Computed properties of CaGe3Te4 (Pm)

This crystal was modelled from BaGe3Se4 (Pm) by replacing Se by Te, then replacing Ba by Ca.

Method
We optimised the atoms and lattice with plane-wave HSE06 in VASP, keeping the symmetry. We then ran G0W0@r2SCAN (VASP) on the result. For comparison we relaxed it with r2SCAN (VASP).

Computing times, on virtual CPUs of a shared Intel Xeon server
Method | k-points | One run
HSE06 (VASP) | 3×3×1 | 6.5 min on 1 CPU
r2SCAN (VASP) | 6×6×2 | 3.7 min on 2 CPUs
revTPSS (VASP) | 6×6×2 | 5.8 min on 1 CPU
r2SCAN-L (VASP) | 6×6×2 | 5.3 min on 2 CPUs
G0W0@r2SCAN (VASP) | 4×4×1 | 29 min on 16 CPUs
evGW0@r2SCAN (VASP) | 4×4×1 | 13 min on 16 CPUs
One run is the wall time to compute the 8-atom cell from scratch, at fixed geometry with those k-points, plus any analysis of its bands, orbitals and charges, which differs between methods. Semilocal runs correct the energies, forces and stresses of HSE06 (VASP) for a coarse k-mesh, and a single run's time leaves them out.

The G0W0@r2SCAN gap is rough, as its basis and k-mesh aren't fully converged. Spin-orbit coupling is left out of the properties listed below, though the crystal holds Te. Optical values are for the mean permittivity over polarisations, from direct transitions, broadened by 0.1 eV or more, and lack excitons, local fields and phonons. They have a k-mesh of their own (10×10×4), which can leave them a few per cent off. For G0W0@r2SCAN they come from the transitions of r2SCAN, all moved by the difference between the direct gaps, which can jump by a few tenths of an eV where that gap changes its k-point or its bands. For HSE06 they come from its own bands, often on a coarser mesh. The onset of absorption is not the band gap. In tests on known crystals, it was typically 23% too low in PBEsol and 8% too low in r2SCAN, but 9% too high with the hybrid HSE06. The HSE06 k-mesh is coarse, which can put its gap about 0.1 eV off.

Properties
Property | Method and value
Band gap (eV) | HSE06 gives 0.78, G0W0@r2SCAN gives 0.79, r2SCAN gives 0.58
Formation energy (eV/atom) | HSE06 gives −0.457, r2SCAN gives −0.455
Volume per atom (Å³) | HSE06 gives 28.58, r2SCAN gives 28.99
Onset of strong absorption (10 per μm), in eV | HSE06 gives 1.29, G0W0@r2SCAN gives 1.18, r2SCAN gives 1.06
Reflectance at 589 nm (%) | HSE06 gives 53.7, G0W0@r2SCAN gives 52.1, r2SCAN gives 51.0

In HSE06 the gap is indirect. The self-consistent evGW0@r2SCAN in the program VASP gives a band gap of 0.73 eV.

Stability
At 0 K, PBEsol in the program GPAW finds almost no stiffness against one strain.

Structure
The crystal is monoclinic (Pm). Its primitive cell in extended XYZ format, in Å:
8
Lattice="0 -0.6124 4.273 4.2658 0 0 0 12.5491 -0.0387" pbc="T T T"
Ge 0 6.42 1.225
Ge 2.133 3.164 2.604
Ge 2.133 9.613 0.031
Te 0 9.595 1.837
Te 0 3.657 0.804
Te 2.133 0.459 2.262
Te 2.133 6.34 3.678
Ca 0 12.435 -0.031